Relaxed structures: RuCoIrNiSi8

In RuCoIrNiSi8, every Ni atom was replaced by Ti, Pd or Pt. Each began in the structure of RuCoIrNiSi8, and the atoms and the lattice relaxed within its symmetry.

RuCoIrTiSi8 (Pmm2), held on the lattice of RuCoIrNiSi8, relaxed in PBEsol:
{"group": "Pmm2", "cell": {"a": 3.833, "b": 5.591, "c": 7.741}, "sites": [["Co", "1a", 0, 0, 0.2715], ["Ir", "1a", 0, 0, 0.7599], ["Ru", "1d", 0.5, 0.5, 0.4589], ["Si", "2g", 0, 0.2194, 0.0285], ["Si", "2g", 0, 0.2405, 0.4976], ["Si", "2h", 0.5, 0.2089, 0.246], ["Si", "2h", 0.5, 0.2734, 0.7282], ["Ti", "1d", 0.5, 0.5, 0.0091]]}
